Computed properties of ZnPb3SSe3 (P4mm)

This crystal was built from MgPb3SSe3 (P4mm; itself made from Pb4SSe3 by substitution) by replacing Mg by Zn.

How was it computed?
We optimised the atoms and lattice with plane-wave r2SCAN in VASP, keeping the symmetry. We then ran G0W0@r2SCAN (VASP) on the result.

Computing times, on virtual CPUs of a shared Intel Xeon server
Method | k-points | One run
r2SCAN (VASP) | 6×6×2 | 4.3 min on 1 CPU
M05-2X (VASP) | 4×4×1 | 2.8 min on 4 CPUs
HSE06 (VASP) | 4×4×1 | 2.2 min on 4 CPUs
G0W0@r2SCAN (VASP) | 4×4×1 | 34 min on 16 CPUs
evGW0@r2SCAN (VASP) | 4×4×1 | 19 min on 16 CPUs
One run is the wall time to compute the 8-atom cell from scratch, at fixed geometry with those k-points, plus any analysis of its bands, orbitals and charges, which differs between methods.

A machine-learned potential finds that this structure, once disturbed, distorts and gains at least 53 meV per atom. The G0W0@r2SCAN gap is rough, as its basis and k-mesh aren't fully converged. Spin-orbit coupling is left out of the properties listed below, though the crystal holds Pb. The formation energy's elemental references include the S8 molecule.

Where are the atoms?
The crystal is tetragonal (P4mm). Its primitive cell in POSCAR format:
ZnPb3SSe3
1.0
0 2.9967 -2.9967
0 2.9967 2.9967
12.0425 0 0
Zn S Se Pb
1 1 3 3
Direct
0 0 0.743
0 0 0.5482
0.5 0.5 0.2526
0 0 0.9684
0.5 0.5 0.7539
0 0 0.2273
0.5 0.5 0.9872
0.5 0.5 0.5195

What does the calculation predict?
Method | Band gap (eV) | Formation energy (eV/atom) | Volume per atom (Å³) | Harmonic-mean hole mass (m_e)
r2SCAN | 0.62 | −0.560 | 27.04 | 0.26
G0W0@r2SCAN | 1.14 | n/a | n/a | n/a

In r2SCAN the gap is indirect; the valence edge is mainly Se p and Pb s; the conduction edge is mainly Zn s and Pb p. The self-consistent evGW0@r2SCAN in the program VASP gives a band gap of 1.10 eV. M05-2X typically makes a semiconductor's gap 2.1 eV too wide. The hybrid M05-2X in the program VASP disagrees on the band gap, giving 3.26 eV. PBEsol in the program VASP disagrees on the band gap, giving 0.17 eV.

What is known of its stability?
At 0 K, the machine-learned potential PET-OMAD-S finds it unstable, with imaginary vibration at the zone centre (down to 113i cm⁻¹).